Relaxed structures: MgZrCo2

In MgZrCo2, every Zr atom was replaced by Si, Nb, Hf or Ta. Each began in the structure of MgZrCo2, and the atoms and the lattice relaxed within its symmetry.

MgZrCo2 (Fm-3m), relaxed in LDA (GPAW):
{"group": "Fm-3m", "cell": {"a": 6.02}, "sites": [["Co", "8c", 0.25, 0.25, 0.25], ["Mg", "4a", 0, 0, 0], ["Zr", "4b", 0, 0, 0.5]]}

MgZrCo2 (Fm-3m), relaxed in MS1 (VASP):
{"group": "Fm-3m", "cell": {"a": 6.131}, "sites": [["Co", "8c", 0.25, 0.25, 0.25], ["Mg", "4a", 0, 0, 0], ["Zr", "4b", 0, 0, 0.5]]}

MgZrCo2 (Fm-3m), relaxed in LAK (VASP):
{"group": "Fm-3m", "cell": {"a": 6.212}, "sites": [["Co", "8c", 0.25, 0.25, 0.25], ["Mg", "4a", 0, 0, 0], ["Zr", "4b", 0, 0, 0.5]]}

MgZrCo2 (Fm-3m), relaxed in HSE06 (VASP):
{"group": "Fm-3m", "cell": {"a": 6.103}, "sites": [["Co", "8c", 0.25, 0.25, 0.25], ["Mg", "4a", 0, 0, 0], ["Zr", "4b", 0, 0, 0.5]]}

MgZrCo2 (Fm-3m), relaxed in WC (SIESTA):
{"group": "Fm-3m", "cell": {"a": 6.098}, "sites": [["Co", "8c", 0.25, 0.25, 0.25], ["Mg", "4a", 0, 0, 0], ["Zr", "4b", 0, 0, 0.5]]}

MgSiCo2 (Fm-3m), relaxed in r2SCAN (VASP):
{"group": "Fm-3m", "cell": {"a": 5.635}, "sites": [["Co", "8c", 0.25, 0.25, 0.25], ["Mg", "4a", 0, 0, 0], ["Si", "4b", 0, 0, 0.5]]}

MgSiCo2 (Fm-3m), relaxed in LDA (GPAW):
{"group": "Fm-3m", "cell": {"a": 5.587}, "sites": [["Co", "8c", 0.25, 0.25, 0.25], ["Mg", "4a", 0, 0, 0], ["Si", "4b", 0, 0, 0.5]]}

MgSiCo2 (Fm-3m), relaxed in MS1 (VASP):
{"group": "Fm-3m", "cell": {"a": 5.643}, "sites": [["Co", "8c", 0.25, 0.25, 0.25], ["Mg", "4a", 0, 0, 0], ["Si", "4b", 0, 0, 0.5]]}

MgSiCo2 (Fm-3m), relaxed in LAK (VASP):
{"group": "Fm-3m", "cell": {"a": 5.679}, "sites": [["Co", "8c", 0.25, 0.25, 0.25], ["Mg", "4a", 0, 0, 0], ["Si", "4b", 0, 0, 0.5]]}

MgSiCo2 (Fm-3m), relaxed in WC (SIESTA):
{"group": "Fm-3m", "cell": {"a": 5.66}, "sites": [["Co", "8c", 0.25, 0.25, 0.25], ["Mg", "4a", 0, 0, 0], ["Si", "4b", 0, 0, 0.5]]}

MgNbCo2 (Fm-3m), spin-polarized, relaxed in MS1 (VASP):
{"group": "Fm-3m", "cell": {"a": 6.028}, "sites": [["Co", "8c", 0.25, 0.25, 0.25], ["Mg", "4a", 0, 0, 0], ["Nb", "4b", 0, 0, 0.5]]}

MgNbCo2 (Fm-3m), spin-polarized, relaxed in LAK (VASP):
{"group": "Fm-3m", "cell": {"a": 6.151}, "sites": [["Co", "8c", 0.25, 0.25, 0.25], ["Mg", "4a", 0, 0, 0], ["Nb", "4b", 0, 0, 0.5]]}

MgNbCo2 (Fm-3m), spin-polarized, relaxed in WC (SIESTA):
{"group": "Fm-3m", "cell": {"a": 5.985}, "sites": [["Co", "8c", 0.25, 0.25, 0.25], ["Mg", "4a", 0, 0, 0], ["Nb", "4b", 0, 0, 0.5]]}

MgHfCo2 (Fm-3m), relaxed in PBEsol (VASP):
{"group": "Fm-3m", "cell": {"a": 6.047}, "sites": [["Co", "8c", 0.25, 0.25, 0.25], ["Hf", "4b", 0, 0, 0.5], ["Mg", "4a", 0, 0, 0]]}

MgHfCo2 (Fm-3m), relaxed in LDA (GPAW):
{"group": "Fm-3m", "cell": {"a": 5.989}, "sites": [["Co", "8c", 0.25, 0.25, 0.25], ["Hf", "4b", 0, 0, 0.5], ["Mg", "4a", 0, 0, 0]]}

MgHfCo2 (Fm-3m), relaxed in MS1 (VASP):
{"group": "Fm-3m", "cell": {"a": 6.07}, "sites": [["Co", "8c", 0.25, 0.25, 0.25], ["Hf", "4b", 0, 0, 0.5], ["Mg", "4a", 0, 0, 0]]}

MgHfCo2 (Fm-3m), relaxed in LAK (VASP):
{"group": "Fm-3m", "cell": {"a": 6.152}, "sites": [["Co", "8c", 0.25, 0.25, 0.25], ["Hf", "4b", 0, 0, 0.5], ["Mg", "4a", 0, 0, 0]]}

MgHfCo2 (Fm-3m), relaxed in WC (SIESTA):
{"group": "Fm-3m", "cell": {"a": 6.066}, "sites": [["Co", "8c", 0.25, 0.25, 0.25], ["Hf", "4b", 0, 0, 0.5], ["Mg", "4a", 0, 0, 0]]}

MgTaCo2 (Fm-3m), spin-polarized, relaxed in LDA (GPAW) (doubtful):
{"group": "Fm-3m", "cell": {"a": 5.893}, "sites": [["Co", "8c", 0.25, 0.25, 0.25], ["Mg", "4a", 0, 0, 0], ["Ta", "4b", 0, 0, 0.5]]}

MgTaCo2 (Fm-3m), spin-polarized, relaxed in MS1 (VASP):
{"group": "Fm-3m", "cell": {"a": 5.998}, "sites": [["Co", "8c", 0.25, 0.25, 0.25], ["Mg", "4a", 0, 0, 0], ["Ta", "4b", 0, 0, 0.5]]}

MgTaCo2 (Fm-3m), spin-polarized, relaxed in LAK (VASP):
{"group": "Fm-3m", "cell": {"a": 6.098}, "sites": [["Co", "8c", 0.25, 0.25, 0.25], ["Mg", "4a", 0, 0, 0], ["Ta", "4b", 0, 0, 0.5]]}

MgTaCo2 (Fm-3m), spin-polarized, relaxed in WC (SIESTA):
{"group": "Fm-3m", "cell": {"a": 5.971}, "sites": [["Co", "8c", 0.25, 0.25, 0.25], ["Mg", "4a", 0, 0, 0], ["Ta", "4b", 0, 0, 0.5]]}

MgTaCo2 (Fm-3m), held on the lattice of MgZrCo2, spin-polarized, relaxed in r2SCAN (VASP):
{"group": "Fm-3m", "cell": {"a": 6.123}, "sites": [["Co", "8c", 0.25, 0.25, 0.25], ["Mg", "4a", 0, 0, 0], ["Ta", "4b", 0, 0, 0.5]]}

MgTaCo2 (Fm-3m), held on the lattice of MgZrCo2, spin-polarized, relaxed in PBEsol (VASP):
{"group": "Fm-3m", "cell": {"a": 6.089}, "sites": [["Co", "8c", 0.25, 0.25, 0.25], ["Mg", "4a", 0, 0, 0], ["Ta", "4b", 0, 0, 0.5]]}

MgTaCo2 (Fm-3m), held on the lattice of MgZrCo2, spin-polarized, relaxed in LDA (GPAW):
{"group": "Fm-3m", "cell": {"a": 6.02}, "sites": [["Co", "8c", 0.25, 0.25, 0.25], ["Mg", "4a", 0, 0, 0], ["Ta", "4b", 0, 0, 0.5]]}

MgTaCo2 (Fm-3m), held on the lattice of MgZrCo2, spin-polarized, relaxed in MS1 (VASP):
{"group": "Fm-3m", "cell": {"a": 6.132}, "sites": [["Co", "8c", 0.25, 0.25, 0.25], ["Mg", "4a", 0, 0, 0], ["Ta", "4b", 0, 0, 0.5]]}

MgTaCo2 (Fm-3m), held on the lattice of MgZrCo2, spin-polarized, relaxed in LAK (VASP):
{"group": "Fm-3m", "cell": {"a": 6.212}, "sites": [["Co", "8c", 0.25, 0.25, 0.25], ["Mg", "4a", 0, 0, 0], ["Ta", "4b", 0, 0, 0.5]]}

MgTaCo2 (Fm-3m), held on the lattice of MgZrCo2, spin-polarized, relaxed in WC (SIESTA):
{"group": "Fm-3m", "cell": {"a": 6.098}, "sites": [["Co", "8c", 0.25, 0.25, 0.25], ["Mg", "4a", 0, 0, 0], ["Ta", "4b", 0, 0, 0.5]]}
